Computed properties of CoPd4Pt4 (Cm)

CoPd4Pt4 was modelled from CoPt8 (I4/mmm) by replacing 50% of the Pt by Pd in an ordered pattern.

Method
Structure relaxed by PBEsol in the program VASP. Also run on that structure: r2SCAN (VASP) and OFR2 (VASP). Relaxed separately: the machine-learned potential PET-OMat-S.

Computing times, on virtual CPUs of a shared Intel Xeon server
Method | k-points | One run
PBEsol (VASP) | 9×9×9 | 4.5 min on 12 CPUs
r2SCAN (VASP) | 9×9×9 | 16 min on 16 CPUs
OFR2 (VASP) | 9×9×9 | 5.9 min on 16 CPUs
PET-OMat-S | n/a | under 1 s on 1 CPU
One run is the wall time to compute the 9-atom cell from scratch, at fixed geometry with those k-points, plus any analysis of its bands, orbitals and charges, which differs between methods.

OFR2 is an orbital-free form of r2SCAN, made for metals, which takes the density's Laplacian in place of the kinetic energy density. The density of states is a broadened average over interpolated bands, and can be 20% or more from the value at the Fermi level itself. The spins were started parallel, and another order may lie lower.

Structure
The crystal is monoclinic (Cm). Its primitive cell in POSCAR format:
CoPd4Pt4
1.0
-4.0982 4.0974 1.9252
4.0982 -4.0974 1.9252
4.0978 4.097 -1.9252
Co Pd Pt
1 4 4
Direct
0.0023 0.9988 0.001
0.3354 0.3366 0.672
0.3367 0.6634 0.0001
0.9998 0.3297 0.3295
0.3301 0.0002 0.3303
0.6619 0.6629 0.3247
0.662 0.3377 0.9997
0.0002 0.6708 0.671
0.6715 0.0001 0.6716

Stability
At 0 K, PET-OMat-S finds no imaginary vibration in a supercell of 72 atoms.

Properties
Property | Method and value
Spin moment per atom (μB) | PBEsol gives 0.47, r2SCAN gives 0.51, OFR2 gives 0.43
Volume per atom (Å³) | PBEsol gives 14.37, PET-OMat-S gives 15.02
Bulk modulus (GPa) | PET-OMat-S gives 196
Density of states within 0.4 eV of E_F (states/eV per atom) | PBEsol gives 1.35, r2SCAN gives 1.02, OFR2 gives 1.20

It has no band gap in PBEsol, and the states at the Fermi level are mainly Pt d, Pd d and Co d. The force field EAM disagrees on the bulk modulus, giving 270 GPa.